Computed properties of YNi2GeP (I4mm)

YNi2GeP was modelled from YRu2GeP (I4mm) by replacing Ru by Ni.

How was it computed?
The geometry is from r2SCAN (our DFT code, 500 eV cutoff) under symmetry constraints. Values from PBEsol (our DFT code) follow a separate relaxation.

Computing times, on virtual CPUs of a shared AMD EPYC server
Method | k-points | One run
r2SCAN (our DFT code) | 10×10×10 | 61 s on 1 CPU
PBEsol (our DFT code) | 10×10×10 | 31 s on 1 CPU
LAK (VASP) | 10×10×10 | not given
HSE06 (our DFT code) | 8×8×8 | 55 s on 4 CPUs
HSE12s (our DFT code) | 8×8×8 | 71 s on 4 CPUs
PBEsol+DMFT (w2dynamics) | 12×12×12 | not given
One run is the wall time to compute the 5-atom cell from scratch, at fixed geometry with those k-points, plus any analysis of its bands, orbitals and charges, which differs between methods. DMFT's k-points and times are for primitive cells, which can have fewer atoms, and one run covers its bands and all the iterations of its loop.

The properties listed below are for a state with no moment on Ni. The formation energy's elemental references include orthorhombic P. The plasma energy is the unscreened one, from the bands' slopes on the Fermi surface, which was sampled on a fine grid of its own, and not on the k-mesh. It is not the plasmon's energy, which is shifted by transitions between bands. Among metals that have been measured, Drude fits to optical data mostly come within 10% of such values for simple and noble metals. They are up to about 40% lower for transition metals and their compounds, and lower still for strongly correlated ones. The mean over directions is a root mean square. The resistivity is only the part that phonons cause in a perfect, ordered crystal, by the Boltzmann equation with harmonic phonons and no thermal expansion. In tests, half of 74 compounds measured 1.1 to 2 times r2SCAN's value, or 1.2 to 2.1 times PBEsol's, in part from their defects. A quarter measured more, carbides often several times as much, and a few about a third less than was computed. The mean over directions is the inverse of the mean conductivity, and is near a polycrystal's value.

What does the calculation predict?
Property | Method and value
Formation energy (eV/atom) | r2SCAN gives −0.925, PBEsol gives −0.959
Volume per atom (Å³) | r2SCAN gives 14.88, PBEsol gives 14.59
Resistivity from phonons at 300 K (mean over directions), in μΩ cm | r2SCAN gives 16.7, PBEsol gives 15.7
Drude plasma energy (mean over directions), in eV | r2SCAN gives 4.75, PBEsol gives 4.70

It has no band gap in r2SCAN. It has none in HSE06 or HSE12s either. Dynamical mean-field theory (PBEsol+DMFT in w2dynamics; U = 8.5 eV and J = 0.93 eV on Ni d; a static U of 2 eV on P p) describes the paramagnet at 600 K. Such results depend on U and J, and some true Mott insulators stay metals. The paramagnet is a Fermi liquid. It has a mass enhancement of 1.2 and no large unscreened d moment.

What is known of its stability?
At 0 K, r2SCAN finds no imaginary vibration in a supercell of 320 atoms.

Where are the atoms?
The crystal is tetragonal (I4mm). Its primitive cell in extended XYZ format, in Å:
5
Lattice="0 -3.9337 0 -3.9337 0 0 1.9669 -1.9669 -4.8066" pbc="T T T"
P 0 -3.934 -3.559
Ge -1.967 -1.967 -1.193
Y -1.967 -1.967 -4.787
Ni -1.967 -3.934 -2.47
Ni 0 -1.967 -2.47